Crystal record: KGaSSe (P3m1)

KGaSSe was built from InGaSSe (P3m1; itself made from InSe by substitution) by replacing In by K.

GPAW relaxed the cell in PBE+D3(BJ), with GPAW's PBE PAW data sets, plane waves to 550 eV, Gaussian smearing of 0.1 eV, D3(BJ) dispersion.

Computing times, on virtual CPUs of a shared server
Method | k-points | One run
PBE+D3(BJ) (GPAW) | 10×10×2 | 3.1 min on 2 CPUs
One run is the wall time to compute the 8-atom cell from scratch, at fixed geometry with those k-points, plus any analysis of its bands, orbitals and charges, which differs between methods.

An atom moved by 1.3 Å as the cell relaxed, so its bonds may not be those that it was built with. A machine-learned potential finds that this structure, once disturbed, distorts and gains at least 482 meV per atom. The density of states is a broadened average over interpolated bands, and can be 20% or more from the value at the Fermi level itself. The formation energy's elemental references include the S8 molecule.

The crystal is trigonal (P3m1). Its primitive cell in extended XYZ format, in Å:
8
Lattice="1.8616 -3.2243 0 -3.7231 0 0 0 0 -19.107" pbc="T T T"
S -1.862 -1.075 -6.978
S 0 -2.15 -18.751
Ga 0 -2.15 -3.484
Ga 0 -2.15 -5.955
Se 0 -2.15 -9.99
Se -1.862 -1.075 -2.295
K -1.862 -1.075 -12.229
K -1.862 -1.075 -16.745

Method | Formation energy (eV/atom) | Volume per atom (Å³) | Density of states at E_F (states/eV per atom)
PBE+D3(BJ) | −0.213 | 28.67 | 0.72

It has no band gap in PBE+D3(BJ), and the states at the Fermi level are mainly S p and Se p.